Tetragonal Pb2HfMnO6 from first principles

The starting structure is that of Pb2ZrTiO6 (P4mm), with Ti replaced by Mn, and Zr replaced by Hf.

VASP relaxed the atoms and the lattice in PBE+U, with PBE PAW potentials (O, Mn_pv, Hf_pv, Pb_d), a 520 eV cutoff, Gaussian smearing of 0.05 eV, U = 3.9 eV on Mn d and 4×4×6 k-points along the computed cell's own vectors. r2SCAN was run once at that geometry, with no U, from the same starting spins. The spins are collinear and spin–orbit coupling is left out, so no moment has an orbital part. An atom's moment is the part within a sphere round it, so the atoms' moments needn't add up to the cell's. In a test, such moments on V to Ni lay typically 0.2 to 0.4 μB from measured ordered moments. In a test, a search of spin orders like the one below ended with antiparallel spins for three in four known antiferromagnets, and with parallel ones for seven in eight ferromagnets.

Computing times, on virtual CPUs of a shared server
Method | k-points | Work | Runs | Total CPU time
PBE+U (VASP) | 4×4×6 | 1 cell of 10 atoms, relaxed | 9 | 2.3 h
r2SCAN (VASP) | 4×4×6 | 1 cell of 10 atoms, fixed geometry | 1 | 8 min
A total includes any relaxation, mostly from another method's geometry, and further runs for band edges, spin states, other properties or references, whose cells and meshes can differ.

A machine-learned potential finds that the relaxed structure, once disturbed, distorts and gains about 5 meV per atom or more. In a metal, r2SCAN tends to overstate moments. The PBE+U formation energy is against the pure elements, each relaxed by the same method but with no U on Mn. It includes the fitted corrections of Wang et al. (2021) that the Materials Project uses: −0.687 eV for each O and −1.668 eV for each Mn. In a test on known compounds, such values lay typically 0.05 eV per atom from measured enthalpies, and over 0.18 in one case of ten. It doesn't show whether the crystal is stable against other compounds.

The crystal is tetragonal, P4mm (No. 99), with a = 5.636 Å, c = 4.167 Å. These and the sites are of the conventional cell, and the computed one has 10 atoms.

Element | Site | Position | Spin moment in PBE+U (μB) | Spin moment in r2SCAN (μB)
O | 4d | 0.2410, 0.2410, 0.6132 | −0.03 | 0.00
O | 1a | 0, 0, 0.1131 | −0.18 | −0.01
O | 1b | 1/2, 1/2, 0.0837 | 0.00 | 0.01
Mn | 1a | 0, 0, 0.5773 | 3.29 | 2.89
Hf | 1b | 1/2, 1/2, 0.5675 | −0.01 | 0.00
Pb | 2c | 0, 1/2, 0.0222 | 0.00 | 0.01

Net spin moment of the 10-atom cell: PBE+U gives 3.05 μB, r2SCAN gives 3.03 μB
Formation energy: PBE+U gives −2.297 eV/atom
Volume: PBE+U gives 13.24 Å³ per atom

In PBE+U the state given has parallel spins, and no gap or one of under 0.1 eV. Its spins started with sizes of 5 μB on Mn. The crystal was first relaxed from a start with parallel spins, and two other patterns of signs were then tried at that geometry. The first state is the one given. The nearest other had antiparallel spins that cancel, and lay within 1 meV per atom of Mn of it, above or below. So small a difference leaves the true order open. The relaxation kept the symmetry of the atoms and their starting spins. Any distortions of under 0.02 Å were then averaged out.